Relaxed structures: CsBi2

In CsBi2, one Bi atom in 16 was replaced by Mg, Cd or Pb. All runs used one cell of 24 atoms, in which the atoms and the lattice relaxed.

Mg substituting for Bi in CsBi2 (Fd-3m), 1 in 16, relaxed in PBEsol (VASP):
{"group": "R-3m", "cell": {"a": 13.642, "c": 16.429}, "sites": [["Bi", "9e", 0, 0.5, 0], ["Bi", "18g", 0, 0.2483, 0.5], ["Bi", "18h", 0.0838, 0.1675, 0.1612], ["Cs", "6c", 0, 0, 0.3699], ["Cs", "18h", 0.0054, 0.5027, 0.3775], ["Mg", "3a", 0, 0, 0]]}

Cd substituting for Bi in CsBi2 (Fd-3m), 1 in 16, relaxed in PBEsol (VASP):
{"group": "R-3m", "cell": {"a": 13.566, "c": 16.629}, "sites": [["Bi", "9e", 0, 0.5, 0], ["Bi", "18g", 0, 0.2498, 0.5], ["Bi", "18h", 0.0845, 0.169, 0.1646], ["Cd", "3a", 0, 0, 0], ["Cs", "6c", 0, 0, 0.371], ["Cs", "18h", 0, 0.5, 0.6242]]}

Pb substituting for Bi in CsBi2 (Fd-3m), 1 in 16, relaxed in PBEsol (VASP):
{"group": "R-3m", "cell": {"a": 13.576, "c": 16.733}, "sites": [["Bi", "9e", 0, 0.5, 0], ["Bi", "18g", 0, 0.2499, 0.5], ["Bi", "18h", 0.0832, 0.1664, 0.165], ["Cs", "6c", 0, 0, 0.3731], ["Cs", "18h", 0.0018, 0.5009, 0.3752], ["Pb", "3a", 0, 0, 0]]}
